Relaxed structures: GeSi7

In GeSi7, every Ge atom was replaced by C or Sn. Each began in the structure of GeSi7, and the atoms and the lattice relaxed within its symmetry.

GeSi7 (P-4m2), relaxed in SCAN (VASP):
{"group": "P-4m2", "cell": {"a": 3.854, "c": 10.91}, "sites": [["Ge", "1b", 0.5, 0.5, 0], ["Si", "1c", 0.5, 0.5, 0.5], ["Si", "2e", 0, 0, 0.2515], ["Si", "2g", 0, 0.5, 0.3757], ["Si", "2g", 0, 0.5, 0.8718]]}

GeSi7 (P-4m2), relaxed in LDA (SIESTA):
{"group": "P-4m2", "cell": {"a": 3.854, "c": 10.897}, "sites": [["Ge", "1b", 0.5, 0.5, 0], ["Si", "1c", 0.5, 0.5, 0.5], ["Si", "2e", 0, 0, 0.2521], ["Si", "2g", 0, 0.5, 0.3761], ["Si", "2g", 0, 0.5, 0.8712]]}

CSi7 (P-4m2), relaxed in LDA (SIESTA):
{"group": "P-4m2", "cell": {"a": 3.628, "c": 10.401}, "sites": [["C", "1b", 0.5, 0.5, 0], ["Si", "1c", 0.5, 0.5, 0.5], ["Si", "2e", 0, 0, 0.2294], ["Si", "2g", 0, 0.5, 0.3643], ["Si", "2g", 0, 0.5, 0.9067]]}

SnSi7 (P-4m2), relaxed in SCAN (VASP):
{"group": "P-4m2", "cell": {"a": 3.926, "c": 11.178}, "sites": [["Si", "1c", 0.5, 0.5, 0.5], ["Si", "2e", 0, 0, 0.2611], ["Si", "2g", 0, 0.5, 0.3807], ["Si", "2g", 0, 0.5, 0.8563], ["Sn", "1b", 0.5, 0.5, 0]]}

SnSi7 (P-4m2), relaxed in LDA (SIESTA):
{"group": "P-4m2", "cell": {"a": 3.924, "c": 11.148}, "sites": [["Si", "1c", 0.5, 0.5, 0.5], ["Si", "2e", 0, 0, 0.2611], ["Si", "2g", 0, 0.5, 0.3807], ["Si", "2g", 0, 0.5, 0.8565], ["Sn", "1b", 0.5, 0.5, 0]]}

SnSi7 (P-4m2), held on the lattice of GeSi7, relaxed in LDA (SIESTA):
{"group": "P-4m2", "cell": {"a": 3.856, "c": 10.888}, "sites": [["Si", "1c", 0.5, 0.5, 0.5], ["Si", "2e", 0, 0, 0.2615], ["Si", "2g", 0, 0.5, 0.3808], ["Si", "2g", 0, 0.5, 0.8559], ["Sn", "1b", 0.5, 0.5, 0]]}
